ZrSi3C2Ge2 (Cm)

This crystal was modelled from SnSi3C2Ge2 (Cm; itself made from SiGe by substitution) by replacing Sn by Zr.

How was it computed?
Structure relaxed by PBEsol in the program VASP. Relaxed separately: the machine-learned potential MACE-MPA-0.

Computing times, on virtual CPUs of a shared server
Method | k-points | One run
PBEsol (VASP) | 12×12×5 | 4.6 min on 2 CPUs
MACE-MPA-0 | n/a | under 1 s on 1 CPU
One run is the wall time to compute the 8-atom cell from scratch, at fixed geometry with those k-points, plus any analysis of its bands, orbitals and charges, which differs between methods.

An atom moved by 0.8 Å as the cell relaxed, so its bonds may not be those that it was built with. The density of states is a broadened average over interpolated bands, and can be 20% or more from the value at the Fermi level itself. The formation energy's elemental references include diamond-cubic C.

What does the calculation predict?
Method | Formation energy (eV/atom) | Volume per atom (Å³) | Bulk modulus (GPa) | Density of states at E_F (states/eV per atom)
PBEsol | −0.039 | 14.68 | n/a | 0.13
MACE-MPA-0 | 0.029 | 15.02 | 99 | n/a

It has no band gap in PBEsol, and the states at the Fermi level are mainly Zr d and Ge p. The tight-binding model GFN1-xTB has no result, as it failed a test of convergence.

What is known of its stability?
At 0 K, MACE-MPA-0 finds it unstable, with imaginary vibration in a supercell of 64 atoms (down to 134i cm⁻¹).

Where are the atoms?
The crystal is monoclinic (Cm). Its primitive cell in extended XYZ format, in Å:
8
Lattice="5.058 -1.525 -0.1087 5.058 1.525 -0.1087 -1.0945 0 7.6347" pbc="T T T"
C 0.193 0 4.915
C 2.923 0 3.378
Si 4.714 0 3.969
Si 2.07 0 5.144
Si 7.564 0 2.308
Ge 5.25 0 1.484
Ge 6.184 0 7.475
Zr 8.895 0 6.666